ReSeTe (Pm)

This crystal was built from MoSeTe (Pm; itself made from MoTe2 by substitution) by replacing Mo by Re.

Method
Structure relaxed by PBE+D3(BJ) in the program VASP.

Computing times, on virtual CPUs of a shared server
Method | k-points | One run
PBE+D3(BJ) (VASP) | 5×9×3 | 5 min on 2 CPUs
r2SCAN+rVV10 (VASP) | 5×9×3 | 7.7 min on 4 CPUs
One run is the wall time to compute the 12-atom cell from scratch, at fixed geometry with those k-points, plus any analysis of its bands, orbitals and charges, which differs between methods.

A machine-learned potential finds that this structure, once disturbed, distorts and gains at least 64 meV per atom. The density of states is a broadened average over interpolated bands, and can be 20% or more from the value at the Fermi level itself.

Structure
The crystal is monoclinic (Pm). Its primitive cell in POSCAR format:
ReSeTe
1.0
6.0872 0 -0.2033
0 3.3163 0
-1.3542 0 13.2814
Se Re Te
4 4 4
Direct
0.5278 0.5 0.3688
0.4567 0 0.6427
0.6068 0 0.0994
0.9509 0.5 0.6027
0.3061 0.5 0.5086
0.6826 0 0.5025
0.2008 0 0.0054
0.8138 0.5 0.9976
0.4061 0.5 0.8824
0.1263 0.5 0.1554
0.8952 0 0.8468
0.0269 0 0.3877

Properties
Formation energy (eV/atom): PBE+D3(BJ) gives −0.097
Volume per atom (Å³): PBE+D3(BJ) gives 22.27
Density of states within 0.4 eV of E_F (states/eV per atom): PBE+D3(BJ) gives 0.44

It has no band gap in PBE+D3(BJ), and the states at the Fermi level are mainly Re d. Local-orbital optB88-vdW in the program SIESTA disagrees on the volume per atom, giving 23.96 Å³.